Relaxed structures: SnGe6Si

In SnGe6Si, one Ge atom in 36 (site 8 of 12) was replaced by As or Bi. All runs used one cell of 48 atoms, in which the atoms and the lattice relaxed.

SnGe6Si (P3m1), relaxed in r2SCAN (VASP):
{"group": "P3m1", "cell": {"a": 4.064, "c": 26.706}, "sites": [["Ge", "1a", 0, 0, 0.0661], ["Ge", "1a", 0, 0, 0.5849], ["Ge", "1b", "1/3", "2/3", 0.4337], ["Ge", "1b", "1/3", "2/3", 0.8255], ["Ge", "1c", "2/3", "1/3", 0.0364], ["Ge", "1c", "2/3", "1/3", 0.2047], ["Ge", "1c", "2/3", "1/3", 0.2951], ["Ge", "1c", "2/3", "1/3", 0.4632], ["Ge", "1c", "2/3", "1/3", 0.5551], ["Ge", "1c", "2/3", "1/3", 0.7035], ["Ge", "1c", "2/3", "1/3", 0.7955], ["Ge", "1c", "2/3", "1/3", 0.9443], ["Si", "1a", 0, 0, 0.6757], ["Si", "1b", "1/3", "2/3", 0.9164], ["Sn", "1a", 0, 0, 0.1655], ["Sn", "1b", "1/3", "2/3", 0.3343]]}

SnGe6Si (P3m1), relaxed in PBEsol (GPAW):
{"group": "P3m1", "cell": {"a": 4.066, "c": 26.689}, "sites": [["Ge", "1a", 0, 0, 0.4152], ["Ge", "1a", 0, 0, 0.9337], ["Ge", "1b", "1/3", "2/3", 0.0556], ["Ge", "1b", "1/3", "2/3", 0.2044], ["Ge", "1b", "1/3", "2/3", 0.2966], ["Ge", "1b", "1/3", "2/3", 0.445], ["Ge", "1b", "1/3", "2/3", 0.537], ["Ge", "1b", "1/3", "2/3", 0.7047], ["Ge", "1b", "1/3", "2/3", 0.7955], ["Ge", "1b", "1/3", "2/3", 0.9633], ["Ge", "1c", "2/3", "1/3", 0.1745], ["Ge", "1c", "2/3", "1/3", 0.5665], ["Si", "1a", 0, 0, 0.3242], ["Si", "1c", "2/3", "1/3", 0.0835], ["Sn", "1a", 0, 0, 0.8345], ["Sn", "1c", "2/3", "1/3", 0.6657]]}

SnGe6Si (P3m1), relaxed in vdW-DF2 (VASP):
{"group": "P3m1", "cell": {"a": 4.255, "c": 27.875}, "sites": [["Ge", "1a", 0, 0, 0.0656], ["Ge", "1a", 0, 0, 0.5855], ["Ge", "1b", "1/3", "2/3", 0.4338], ["Ge", "1b", "1/3", "2/3", 0.826], ["Ge", "1c", "2/3", "1/3", 0.0361], ["Ge", "1c", "2/3", "1/3", 0.2043], ["Ge", "1c", "2/3", "1/3", 0.2951], ["Ge", "1c", "2/3", "1/3", 0.4634], ["Ge", "1c", "2/3", "1/3", 0.5555], ["Ge", "1c", "2/3", "1/3", 0.7035], ["Ge", "1c", "2/3", "1/3", 0.7957], ["Ge", "1c", "2/3", "1/3", 0.9436], ["Si", "1a", 0, 0, 0.6759], ["Si", "1b", "1/3", "2/3", 0.9165], ["Sn", "1a", 0, 0, 0.1658], ["Sn", "1b", "1/3", "2/3", 0.3336]]}

As substituting for Ge (site 8 of 12) in SnGe6Si (P3m1), 1 in 36, relaxed in r2SCAN (VASP):
{"group": "P31m", "cell": {"a": 7.056, "c": 26.707}, "sites": [["As", "1a", 0, 0, 0.205], ["Ge", "1a", 0, 0, 0.0358], ["Ge", "1a", 0, 0, 0.2979], ["Ge", "1a", 0, 0, 0.4632], ["Ge", "1a", 0, 0, 0.5552], ["Ge", "1a", 0, 0, 0.7035], ["Ge", "1a", 0, 0, 0.7955], ["Ge", "1a", 0, 0, 0.9437], ["Ge", "2b", "1/3", "2/3", 0.036], ["Ge", "2b", "1/3", "2/3", 0.2053], ["Ge", "2b", "1/3", "2/3", 0.2961], ["Ge", "2b", "1/3", "2/3", 0.4635], ["Ge", "2b", "1/3", "2/3", 0.5554], ["Ge", "2b", "1/3", "2/3", 0.7034], ["Ge", "2b", "1/3", "2/3", 0.7955], ["Ge", "2b", "1/3", "2/3", 0.9438], ["Ge", "3c", 0, 0.333, 0.0649], ["Ge", "3c", 0, 0.3333, 0.5849], ["Ge", "3c", 0, 0.6664, 0.4342], ["Ge", "3c", 0, 0.6667, 0.8255], ["Si", "3c", 0, 0.3333, 0.6758], ["Si", "3c", 0, 0.6666, 0.9164], ["Sn", "3c", 0, 0.338, 0.1645], ["Sn", "3c", 0, 0.6645, 0.3345]]}

As substituting for Ge (site 8 of 12) in SnGe6Si (P3m1), 1 in 36, relaxed in PBEsol (GPAW):
{"group": "P31m", "cell": {"a": 7.059, "c": 26.705}, "sites": [["As", "1a", 0, 0, 0.2046], ["Ge", "1a", 0, 0, 0.036], ["Ge", "1a", 0, 0, 0.2975], ["Ge", "1a", 0, 0, 0.4632], ["Ge", "1a", 0, 0, 0.5553], ["Ge", "1a", 0, 0, 0.7035], ["Ge", "1a", 0, 0, 0.7956], ["Ge", "1a", 0, 0, 0.9436], ["Ge", "2b", "1/3", "2/3", 0.036], ["Ge", "2b", "1/3", "2/3", 0.2052], ["Ge", "2b", "1/3", "2/3", 0.2962], ["Ge", "2b", "1/3", "2/3", 0.4635], ["Ge", "2b", "1/3", "2/3", 0.5555], ["Ge", "2b", "1/3", "2/3", 0.7034], ["Ge", "2b", "1/3", "2/3", 0.7957], ["Ge", "2b", "1/3", "2/3", 0.9437], ["Ge", "3c", 0, 0.3332, 0.5848], ["Ge", "3c", 0, 0.3334, 0.0648], ["Ge", "3c", 0, 0.6663, 0.4343], ["Ge", "3c", 0, 0.6667, 0.8255], ["Si", "3c", 0, 0.3333, 0.6759], ["Si", "3c", 0, 0.6667, 0.9166], ["Sn", "3c", 0, 0.3384, 0.1641], ["Sn", "3c", 0, 0.665, 0.3348]]}

As substituting for Ge (site 8 of 12) in SnGe6Si (P3m1), 1 in 36, relaxed in vdW-DF2 (VASP):
{"group": "P31m", "cell": {"a": 7.376, "c": 27.953}, "sites": [["As", "1a", 0, 0, 0.2041], ["Ge", "1a", 0, 0, 0.0349], ["Ge", "1a", 0, 0, 0.2972], ["Ge", "1a", 0, 0, 0.4641], ["Ge", "1a", 0, 0, 0.5562], ["Ge", "1a", 0, 0, 0.7037], ["Ge", "1a", 0, 0, 0.7956], ["Ge", "1a", 0, 0, 0.9426], ["Ge", "2b", "1/3", "2/3", 0.0349], ["Ge", "2b", "1/3", "2/3", 0.205], ["Ge", "2b", "1/3", "2/3", 0.2959], ["Ge", "2b", "1/3", "2/3", 0.4647], ["Ge", "2b", "1/3", "2/3", 0.5565], ["Ge", "2b", "1/3", "2/3", 0.7036], ["Ge", "2b", "1/3", "2/3", 0.7956], ["Ge", "2b", "1/3", "2/3", 0.9426], ["Ge", "3c", 0, 0.3332, 0.0637], ["Ge", "3c", 0, 0.3333, 0.5862], ["Ge", "3c", 0, 0.6658, 0.4352], ["Ge", "3c", 0, 0.6666, 0.8252], ["Si", "3c", 0, 0.3333, 0.6766], ["Si", "3c", 0, 0.6666, 0.9155], ["Sn", "3c", 0, 0.3383, 0.1639], ["Sn", "3c", 0, 0.6648, 0.335]]}

Bi substituting for Ge (site 8 of 12) in SnGe6Si (P3m1), 1 in 36, relaxed in r2SCAN (VASP) (doubtful: two programs disagree under PBEsol):
{"group": "P31m", "cell": {"a": 7.081, "c": 26.867}, "sites": [["Bi", "1a", 0, 0, 0.2062], ["Ge", "1a", 0, 0, 0.0357], ["Ge", "1a", 0, 0, 0.3071], ["Ge", "1a", 0, 0, 0.4635], ["Ge", "1a", 0, 0, 0.5555], ["Ge", "1a", 0, 0, 0.7036], ["Ge", "1a", 0, 0, 0.795], ["Ge", "1a", 0, 0, 0.9433], ["Ge", "2b", "1/3", "2/3", 0.033], ["Ge", "2b", "1/3", "2/3", 0.205], ["Ge", "2b", "1/3", "2/3", 0.296], ["Ge", "2b", "1/3", "2/3", 0.4659], ["Ge", "2b", "1/3", "2/3", 0.557], ["Ge", "2b", "1/3", "2/3", 0.7035], ["Ge", "2b", "1/3", "2/3", 0.7952], ["Ge", "2b", "1/3", "2/3", 0.9417], ["Ge", "3c", 0, 0.3325, 0.5857], ["Ge", "3c", 0, 0.3374, 0.0624], ["Ge", "3c", 0, 0.6629, 0.4362], ["Ge", "3c", 0, 0.6672, 0.8248], ["Si", "3c", 0, 0.3329, 0.6761], ["Si", "3c", 0, 0.6675, 0.9152], ["Sn", "3c", 0, 0.361, 0.161], ["Sn", "3c", 0, 0.6574, 0.337]]}

Bi substituting for Ge (site 8 of 12) in SnGe6Si (P3m1), 1 in 36, relaxed in PBEsol (GPAW) (doubtful: two programs disagree under PBEsol):
{"group": "P31m", "cell": {"a": 7.087, "c": 26.83}, "sites": [["Bi", "1a", 0, 0, 0.2047], ["Ge", "1a", 0, 0, 0.0363], ["Ge", "1a", 0, 0, 0.3054], ["Ge", "1a", 0, 0, 0.4635], ["Ge", "1a", 0, 0, 0.5557], ["Ge", "1a", 0, 0, 0.7036], ["Ge", "1a", 0, 0, 0.7952], ["Ge", "1a", 0, 0, 0.9435], ["Ge", "2b", "1/3", "2/3", 0.0329], ["Ge", "2b", "1/3", "2/3", 0.2057], ["Ge", "2b", "1/3", "2/3", 0.2967], ["Ge", "2b", "1/3", "2/3", 0.4657], ["Ge", "2b", "1/3", "2/3", 0.5572], ["Ge", "2b", "1/3", "2/3", 0.7036], ["Ge", "2b", "1/3", "2/3", 0.7955], ["Ge", "2b", "1/3", "2/3", 0.9413], ["Ge", "3c", 0, 0.3326, 0.5857], ["Ge", "3c", 0, 0.3378, 0.062], ["Ge", "3c", 0, 0.6635, 0.4365], ["Ge", "3c", 0, 0.6674, 0.8244], ["Si", "3c", 0, 0.333, 0.6765], ["Si", "3c", 0, 0.6678, 0.9152], ["Sn", "3c", 0, 0.3641, 0.1604], ["Sn", "3c", 0, 0.659, 0.3375]]}

Bi substituting for Ge (site 8 of 12) in SnGe6Si (P3m1), 1 in 36, relaxed in vdW-DF2 (VASP):
{"group": "P31m", "cell": {"a": 7.406, "c": 28.104}, "sites": [["Bi", "1a", 0, 0, 0.2053], ["Ge", "1a", 0, 0, 0.0347], ["Ge", "1a", 0, 0, 0.3059], ["Ge", "1a", 0, 0, 0.4646], ["Ge", "1a", 0, 0, 0.5567], ["Ge", "1a", 0, 0, 0.7035], ["Ge", "1a", 0, 0, 0.7948], ["Ge", "1a", 0, 0, 0.9421], ["Ge", "2b", "1/3", "2/3", 0.0319], ["Ge", "2b", "1/3", "2/3", 0.2054], ["Ge", "2b", "1/3", "2/3", 0.2967], ["Ge", "2b", "1/3", "2/3", 0.4666], ["Ge", "2b", "1/3", "2/3", 0.5579], ["Ge", "2b", "1/3", "2/3", 0.7035], ["Ge", "2b", "1/3", "2/3", 0.7951], ["Ge", "2b", "1/3", "2/3", 0.9404], ["Ge", "3c", 0, 0.3329, 0.587], ["Ge", "3c", 0, 0.3376, 0.0613], ["Ge", "3c", 0, 0.6631, 0.4374], ["Ge", "3c", 0, 0.6673, 0.8242], ["Si", "3c", 0, 0.3331, 0.6769], ["Si", "3c", 0, 0.6673, 0.9142], ["Sn", "3c", 0, 0.3611, 0.1608], ["Sn", "3c", 0, 0.6589, 0.3375]]}
